Relaxed structures: NbPd3

In NbPd3, one Pd atom in 27 (site 1 of 2) was replaced by Sc or Re. All runs used one cell of 36 atoms, in which the atoms and the lattice relaxed.

Sc substituting for Pd (site 1 of 2) in NbPd3 (I4/mmm), 1 in 27, relaxed in r2SCAN:
{"group": "I4/mmm", "cell": {"a": 11.772, "c": 8.019}, "sites": [["Nb", "2a", 0, 0, 0], ["Nb", "8h", 0.1757, 0.1757, 0.5], ["Nb", "8i", 0, 0.3365, 0], ["Pd", "4d", 0, 0.5, 0.25], ["Pd", "8h", 0.1645, 0.1645, 0], ["Pd", "8j", 0, 0.3322, 0.5], ["Pd", "16k", 0.166, 0.334, 0.25], ["Pd", "16n", 0, 0.1658, 0.2531], ["Sc", "2b", 0, 0, 0.5]]}

Sc substituting for Pd (site 1 of 2) in NbPd3 (I4/mmm), 1 in 27, relaxed in PBEsol:
{"group": "I4/mmm", "cell": {"a": 11.697, "c": 7.958}, "sites": [["Nb", "2a", 0, 0, 0], ["Nb", "8h", 0.1749, 0.1749, 0.5], ["Nb", "8i", 0, 0.3362, 0], ["Pd", "4d", 0, 0.5, 0.25], ["Pd", "8h", 0.1648, 0.1648, 0], ["Pd", "8j", 0, 0.3322, 0.5], ["Pd", "16k", 0.1661, 0.3339, 0.25], ["Pd", "16n", 0, 0.1658, 0.2525], ["Sc", "2b", 0, 0, 0.5]]}

Sc substituting for Pd (site 1 of 2) in NbPd3 (I4/mmm), 1 in 27, relaxed in HSE06:
{"group": "I4/mmm", "cell": {"a": 11.738, "c": 7.999}, "sites": [["Nb", "2a", 0, 0, 0], ["Nb", "8h", 0.1767, 0.1767, 0.5], ["Nb", "8i", 0, 0.3371, 0], ["Pd", "4d", 0, 0.5, 0.25], ["Pd", "8h", 0.1642, 0.1642, 0], ["Pd", "8j", 0, 0.3326, 0.5], ["Pd", "16k", 0.1661, 0.3339, 0.25], ["Pd", "16n", 0, 0.1657, 0.2538], ["Sc", "2b", 0, 0, 0.5]]}

Re substituting for Pd (site 1 of 2) in NbPd3 (I4/mmm), 1 in 27, relaxed in r2SCAN:
{"group": "I4/mmm", "cell": {"a": 11.693, "c": 8.053}, "sites": [["Nb", "2a", 0, 0, 0], ["Nb", "8h", 0.1602, 0.1602, 0.5], ["Nb", "8i", 0, 0.335, 0], ["Pd", "4d", 0, 0.5, 0.25], ["Pd", "8h", 0.1674, 0.1674, 0], ["Pd", "8j", 0, 0.334, 0.5], ["Pd", "16k", 0.1664, 0.3336, 0.25], ["Pd", "16n", 0, 0.1662, 0.2457], ["Re", "2b", 0, 0, 0.5]]}

Re substituting for Pd (site 1 of 2) in NbPd3 (I4/mmm), 1 in 27, relaxed in PBEsol:
{"group": "I4/mmm", "cell": {"a": 11.623, "c": 7.989}, "sites": [["Nb", "2a", 0, 0, 0], ["Nb", "8h", 0.1615, 0.1615, 0.5], ["Nb", "8i", 0, 0.3351, 0], ["Pd", "4d", 0, 0.5, 0.25], ["Pd", "8h", 0.167, 0.167, 0], ["Pd", "8j", 0, 0.3338, 0.5], ["Pd", "16k", 0.1665, 0.3335, 0.25], ["Pd", "16n", 0, 0.1659, 0.2465], ["Re", "2b", 0, 0, 0.5]]}

Re substituting for Pd (site 1 of 2) in NbPd3 (I4/mmm), 1 in 27, relaxed in HSE06:
{"group": "I4/mmm", "cell": {"a": 11.653, "c": 8.038}, "sites": [["Nb", "2a", 0, 0, 0], ["Nb", "8h", 0.159, 0.159, 0.5], ["Nb", "8i", 0, 0.3349, 0], ["Pd", "4d", 0, 0.5, 0.25], ["Pd", "8h", 0.1674, 0.1674, 0], ["Pd", "8j", 0, 0.3344, 0.5], ["Pd", "16k", 0.1664, 0.3336, 0.25], ["Pd", "16n", 0, 0.1665, 0.2451], ["Re", "2b", 0, 0, 0.5]]}
